Relaxed structures: Zr2Ir

In Zr2Ir, every Zr atom was replaced by Sc, Ti or Hf. Each began in the structure of Zr2Ir, and the atoms and the lattice relaxed within its symmetry.

Sc2Ir (I4/mcm), relaxed in PBEsol (VASP):
{"group": "I4/mcm", "cell": {"a": 6.374, "c": 5.783}, "sites": [["Ir", "4a", 0, 0, 0.25], ["Sc", "8h", 0.1782, 0.3218, 0.5]]}

Ti2Ir (I4/mcm), relaxed in PBEsol (VASP):
{"group": "I4/mcm", "cell": {"a": 6.026, "c": 5.439}, "sites": [["Ir", "4a", 0, 0, 0.25], ["Ti", "8h", 0.1708, 0.3292, 0.5]]}

Hf2Ir (I4/mcm), relaxed in r2SCAN (VASP):
{"group": "I4/mcm", "cell": {"a": 6.424, "c": 5.74}, "sites": [["Hf", "8h", 0.1756, 0.3244, 0.5], ["Ir", "4a", 0, 0, 0.25]]}

Hf2Ir (I4/mcm), relaxed in PBEsol (VASP):
{"group": "I4/mcm", "cell": {"a": 6.391, "c": 5.665}, "sites": [["Hf", "8h", 0.1734, 0.3266, 0.5], ["Ir", "4a", 0, 0, 0.25]]}

Ti2Ir (I4/mcm), held on the lattice of Zr2Ir, relaxed in r2SCAN (VASP):
{"group": "I4/mcm", "cell": {"a": 6.504, "c": 5.787}, "sites": [["Ir", "4a", 0, 0, 0.25], ["Ti", "8h", 0.1908, 0.3092, 0.5]]}

Ti2Ir (I4/mcm), held on the lattice of Zr2Ir, relaxed in PBEsol (VASP):
{"group": "I4/mcm", "cell": {"a": 6.463, "c": 5.657}, "sites": [["Ir", "4a", 0, 0, 0.25], ["Ti", "8h", 0.1884, 0.3116, 0.5]]}
